Relaxed structures: Zn5S3Te2

In Zn5S3Te2, a fraction x of the Zn atoms was replaced by Cd. Every composition used one cell of 10 atoms with 5 of these sites, and the atoms and the lattice relaxed.

Zn4CdS3Te2 (P1), relaxed in PBEsol:
10
Lattice="-2.8332 6.3641 0.0002 2.8971 6.3928 0.0024 -0.0343 -6.3738 -6.3897" pbc="T T T"
Te 0.793 4.608 -5.741
Cd 2.289 2.444 -4.939
S 0.755 0.512 -4.377
Zn -0.678 5.142 -3.651
S -1.899 3.214 -3.098
Zn -0.707 1.217 -2.667
S 0.88 5.776 -1.986
Zn 2.309 3.985 -1.49
Te 0.969 1.882 -0.781
Zn -0.249 6.344 -0.009

Zn2Cd3S3Te2 (C2), relaxed in PBEsol:
{"group": "C2", "cell": {"a": 12.991, "b": 5.888, "c": 9.301, "beta": 134.2}, "sites": [["Cd", "2a", 0, 0.4532, 0], ["Cd", "4c", 0.0734, 0.9012, 0.7649], ["S", "2b", 0, 0.1813, 0.5], ["S", "4c", 0.1243, 0.6455, 0.3315], ["Te", "4c", 0.2048, 0.1321, 0.1186], ["Zn", "4c", 0.1903, 0.379, 0.573]]}

ZnCd4S3Te2 (P1), relaxed in PBEsol:
10
Lattice="-3.0124 6.6599 0.0203 2.9772 6.6441 -0.0004 0.0407 -6.6559 -6.7281" pbc="T T T"
Cd -0.268 -0.066 -6.702
Te 0.803 4.7 -5.905
Cd 2.409 2.562 -5.182
S 0.996 0.531 -4.591
Zn -0.735 5.362 -3.871
S -2.005 3.451 -3.363
Cd -0.724 1.298 -2.863
S 0.778 5.989 -2.185
Cd 2.383 4.129 -1.554
Te 0.902 1.946 -0.703

Cd5S3Te2 (C2), relaxed in PBEsol:
{"group": "C2", "cell": {"a": 13.568, "b": 6.089, "c": 9.598, "beta": 134.86}, "sites": [["Cd", "2a", 0, 0.4505, 0], ["Cd", "4c", 0.0789, 0.8979, 0.7743], ["Cd", "4c", 0.1915, 0.3776, 0.5798], ["S", "2b", 0, 0.1485, 0.5], ["S", "4c", 0.1076, 0.6491, 0.312], ["Te", "4c", 0.1997, 0.1509, 0.1051]]}
